Monoclinic TiSiP2 from first principles

This crystal was modelled from ZrSiP2 (Pm) by replacing Zr by Ti.

The geometry is from PBEsol (our DFT code, 420 eV cutoff) under symmetry constraints. Values from the machine-learned potential PET-OMAD-S, r2SCAN (VASP) and BEEF-vdW (VASP) follow a separate relaxation.

Computing times, on virtual CPUs of a shared AMD EPYC server
Method | k-points | One run
PBEsol (our DFT code) | 11×10×8 | 44 s on 1 CPU
BEEF-vdW (VASP) | 11×10×8 | not given
r2SCAN (VASP) | 11×10×8 | not given
HSE06 (our DFT code) | 10×10×8 | 45 s on 4 CPUs
RPA@r2SCAN (VASP) | n/a | not given
PET-OMAD-S | n/a | under 1 s on 1 CPU
PBEsol+DMFT (w2dynamics) | 10×10×8 | not given
One run is the wall time to compute the 4-atom cell from scratch, at fixed geometry with those k-points, plus any analysis of its bands, orbitals and charges, which differs between methods. The RPA's time for a cell covers about twenty starts of its program, on the primitive cell and several k-meshes, which count as one run. DMFT's k-points and times are for primitive cells, which can have fewer atoms, and one run covers its bands and all the iterations of its loop.

The formation energy's elemental references include orthorhombic P. BEEF-vdW is a GGA with nonlocal correlation for dispersion forces, fitted with surface chemistry in mind. The density of states is a broadened average over interpolated bands, and can be 20% or more from the value at the Fermi level itself.

The crystal is monoclinic (Pm). Its primitive cell in JSON:
{"lattice_angstrom": [[3.484, 0.0, -0.0144], [0.0, 3.5033, 0.0], [-1.7516, 0.0, 4.7842]], "species": ["Si", "P", "P", "Ti"], "fractional": [[0.6984, 0.5, 0.6023], [0.248, 0.0, 0.5799], [0.5648, 0.5, 0.1447], [0.9879, 0.0, 0.9979]]}

Property | PBEsol | PET-OMAD-S | r2SCAN | BEEF-vdW
Formation energy (eV/atom) | −0.681 | −0.684 | −0.610 | −0.548
Volume per atom (Å³) | 14.58 | 14.55 | 15.10 | 15.06
Bulk modulus (GPa) | 128 | 126 | n/a | n/a
Density of states at E_F (states/eV per atom) | 0.07 | n/a | 0.06 | 0.07
Shear modulus (GPa) | 88 | 72 | n/a | n/a
Debye temperature from elasticity (K) | 640 | 580 | n/a | n/a
Highest phonon at Γ (cm⁻¹) | 506 | 499 | n/a | n/a

It has no band gap in PBEsol. It has none in HSE06 either. Dynamical mean-field theory (PBEsol+DMFT in w2dynamics; U = 3.7 eV and J = 0.57 eV on Ti d; a static U of 2 eV on P p) describes the paramagnet at 600 K. Such results depend on U and J, and some true Mott insulators stay metals. The paramagnet is a semimetal, or has a gap too narrow to survive at this temperature. It has no large unscreened d moment.

At 0 K, PBEsol finds no imaginary vibration in a supercell of 128 atoms. The RPA's numerical error is about 5 meV per atom in a crystal with a clear gap and 15 in one without, or at times three times that, so it doesn't resolve smaller differences. In RPA@r2SCAN (VASP), at the PBEsol geometry and so with some strain energy, this crystal's formation energy from the elements is −0.569 eV/atom.